Relaxed structures: Mg3SeTe2

The amount of Mn in Mg3SeTe2 was varied, by putting it in place of one Mg atom (next to 2 Se and 2 Te) in cells of 30 and 12 atoms. In each cell the atoms and the lattice relaxed.

Mg3SeTe2 (I-4m2), relaxed in r2SCAN (VASP):
{"group": "I-4m2", "cell": {"a": 4.458, "c": 18.729}, "sites": [["Mg", "2b", 0, 0, 0.5], ["Mg", "4e", 0, 0, 0.1769], ["Se", "2d", 0, 0.5, 0.75], ["Te", "4f", 0, 0.5, 0.0886]]}

Mn substituting for Mg (next to 2 Se and 2 Te) in Mg3SeTe2 (I-4m2), 6.67% Mn, spin-polarized, relaxed in r2SCAN (VASP):
30
Lattice="4.4481 8.9034 0 -8.8964 4.4518 0 2.2241 -6.6776 9.3698" pbc="T T T"
Mg -2.227 2.231 0.003
Mg -6.67 6.672 0.003
Mg -2.235 6.674 0.004
Mg 2.224 6.678 0
Mg -2.214 11.133 0.004
Te 2.212 4.45 1.66
Te -6.633 4.451 1.681
Te -2.263 4.452 1.681
Te -2.224 8.903 1.66
Te 2.236 8.905 1.66
Mg 0.015 -0.002 3.315
Mn -4.448 4.452 3.331
Mg -0.015 4.454 3.315
Mg -4.453 8.899 3.31
Mg 0.005 8.908 3.31
Se 0.002 -2.23 4.681
Se -4.447 2.24 4.673
Se 0 2.226 4.681
Se -4.45 6.664 4.673
Se -0.002 6.682 4.681
Mg -2.224 -2.226 6.051
Mg 2.227 -2.223 6.051
Mg -2.224 2.236 6.051
Mg 2.224 2.216 6.051
Mg -2.227 6.675 6.051
Te 2.224 -4.452 7.709
Te -2.228 0.003 7.702
Te 2.219 -0.004 7.715
Te 2.228 4.448 7.702
Te -2.219 4.456 7.715

Mn substituting for Mg (next to 2 Se and 2 Te) in Mg3SeTe2 (I-4m2), 6.67% Mn, spin-polarized, relaxed in PBEsol (VASP):
30
Lattice="4.4336 8.8729 0 -8.8679 4.4368 0 2.2171 -6.6548 9.331" pbc="T T T"
Mg -2.22 2.234 0.006
Mg -6.648 6.639 0.006
Mg -2.238 6.646 0.011
Mg 2.217 6.655 0.001
Mg -2.197 11.101 0.011
Te -6.568 4.435 1.7
Te -2.3 4.438 1.7
Te 2.195 4.431 1.652
Te -2.217 8.873 1.656
Te 2.239 8.879 1.652
Mg 0.029 -0.006 3.298
Mn -4.434 4.437 3.333
Mg -0.029 4.442 3.298
Mg -4.445 8.856 3.296
Mg 0.011 8.89 3.296
Se -4.43 2.265 4.633
Se -4.437 6.608 4.633
Se 0.004 -2.229 4.658
Se 0 2.218 4.657
Se -0.004 6.666 4.658
Mg -2.217 -2.218 6.022
Mg 2.226 -2.212 6.019
Mg -2.218 2.239 6.02
Mg 2.218 2.198 6.02
Mg -2.226 6.648 6.019
Te 2.217 -4.437 7.674
Te -2.225 0.008 7.664
Te 2.205 -0.008 7.69
Te -2.205 4.445 7.69
Te 2.225 4.428 7.664

Mn substituting for Mg (next to 2 Se and 2 Te) in Mg3SeTe2 (I-4m2), 16.7% Mn, spin-polarized, relaxed in r2SCAN (VASP):
12
Lattice="-4.4416 4.4492 0 -4.4428 -4.4505 0 -2.2214 -2.2253 9.3455" pbc="T T T"
Mg -6.664 -2.226 0.01
Mg -2.221 -2.225 0.006
Te -6.693 0 1.676
Te -2.191 -0.001 1.676
Mn -4.443 -4.451 3.316
Mg -4.442 -0.001 3.302
Se -8.886 -2.214 4.654
Se -4.441 -2.238 4.654
Mg -6.664 -2.226 6.025
Mg -2.221 -2.225 6.032
Te -6.666 -4.447 7.688
Te -6.661 -0.004 7.688

Mn substituting for Mg (next to 2 Se and 2 Te) in Mg3SeTe2 (I-4m2), 16.7% Mn, spin-polarized, relaxed in PBEsol (VASP):
12
Lattice="-4.421 4.4261 0 -4.4231 -4.4281 0 -2.2115 -2.214 9.2828" pbc="T T T"
Mg -6.634 -2.215 0.024
Mg -2.212 -2.214 0.012
Te -6.703 0.002 1.692
Te -2.141 -0.004 1.692
Mn -4.423 -4.428 3.316
Mg -4.422 -0.001 3.267
Se -8.848 -2.18 4.597
Se -4.419 -2.25 4.597
Mg -6.634 -2.215 5.965
Mg -2.212 -2.214 5.981
Te -6.64 -4.421 7.636
Te -6.627 -0.009 7.636
